Magnetic moments of MgCrFe4O8 (Imm2)

The starting structure is that of CoZnFe4O8 (F-43m), with Co replaced by Cr, and Zn replaced by Mg.

Method
VASP relaxed the atoms and the lattice in PBE+U, with PBE PAW potentials (O, Mg, Cr_pv, Fe_pv), a 520 eV cutoff, Gaussian smearing of 0.05 eV, U = 3.7 eV on Cr d, U = 5.3 eV on Fe d and 5×5×5 k-points along the computed cell's own vectors. r2SCAN was run once at that geometry, with no U, from the same starting spins. Its potential for Cr has the 3p shell in the core. The spins are collinear and spin–orbit coupling is left out, so no moment has an orbital part. An atom's moment is the part within a sphere round it, so the atoms' moments needn't add up to the cell's. In a test, such moments on V to Ni lay typically 0.2 to 0.4 μB from measured ordered moments. In a test, a search of spin orders like the one below ended with antiparallel spins for three in four known antiferromagnets, and with parallel ones for seven in eight ferromagnets.

Computing times, on virtual CPUs of a shared server
Method | k-points | Work | Runs | Total CPU time
PBE+U (VASP) | 5×5×5 | 1 cell of 14 atoms, relaxed | 11 | 81 min
r2SCAN (VASP) | 5×5×5 | 1 cell of 14 atoms, fixed geometry | 1 | 40 min
A total includes any relaxation, mostly from another method's geometry, and further runs for band edges, spin states, other properties or references, whose cells and meshes can differ.

The relaxed crystal lies within 0.1 Å of the higher symmetry I-4m2. In a test of crystals so near a higher symmetry, about one in twenty had stopped over 1 meV per atom short of its minimum. The PBE+U formation energy is against the pure elements, each relaxed by the same method but with no U on Cr or Fe. It includes the fitted corrections of Wang et al. (2021) that the Materials Project uses: −0.687 eV for each O, −1.999 eV for each Cr and −2.256 eV for each Fe. In a test on known compounds, such values lay typically 0.05 eV per atom from measured enthalpies, and over 0.18 in one case of ten. It doesn't show whether the crystal is stable against other compounds.

Results
Net spin moment of the 14-atom cell: PBE+U gives 4.00 μB, r2SCAN gives 3.63 μB
Formation energy: PBE+U gives −1.898 eV/atom
Volume: PBE+U gives 11.33 Å³ per atom

In PBE+U the state given has antiparallel spins that don't cancel, and a gap at the computed k-points. Its spins started with sizes of 4 μB on Cr and 5 μB on Fe. The crystal was first relaxed from a start with parallel spins, and two other patterns of signs were then tried at that geometry. The lower lay 169 meV per atom of Cr or Fe below the first state, so it was relaxed in its turn and is the one given. The first had parallel spins, with a net moment of 23.48 μB for this cell. An order that wasn't tried may lie lower. The relaxation kept the symmetry of the atoms and their starting spins. Any distortions of under 0.02 Å were then averaged out. The crystal started in the space group F-43m and ended in Imm2. That change may belong to this one state at 0 K, and need not be seen in a sample.

Structure
The crystal is orthorhombic (Imm2). Its 14-atom cell in JSON:
{"lattice_angstrom": [[0.0, 4.2753, 4.2753], [4.375, 0.0167, 4.2586], [4.375, 4.2586, 0.0167]], "species": ["O", "O", "O", "O", "O", "O", "O", "O", "Mg", "Cr", "Fe", "Fe", "Fe", "Fe"], "fractional": [[0.5941, 0.1388, 0.1388], [0.1282, 0.1388, 0.1388], [0.137, 0.5946, 0.1315], [0.137, 0.1315, 0.5946], [0.1664, 0.6069, 0.6069], [0.6197, 0.6069, 0.6069], [0.609, 0.1606, 0.6214], [0.609, 0.6214, 0.1606], [0.9994, 0.0006, 0.0006], [0.7469, 0.7531, 0.7531], [0.8789, 0.3733, 0.3733], [0.3746, 0.3733, 0.3733], [0.3749, 0.8737, 0.3765], [0.3749, 0.3765, 0.8737]]}

Spin moments in μB, in the same order of atoms:
PBE+U: −0.06 −0.06 0.11 0.11 −0.09 −0.09 0.06 0.06 0.00 3.65 4.31 4.31 −4.26 −4.26
r2SCAN: −0.08 −0.08 0.13 0.13 −0.12 −0.12 0.05 0.05 0.00 3.40 4.08 4.08 −4.04 −4.04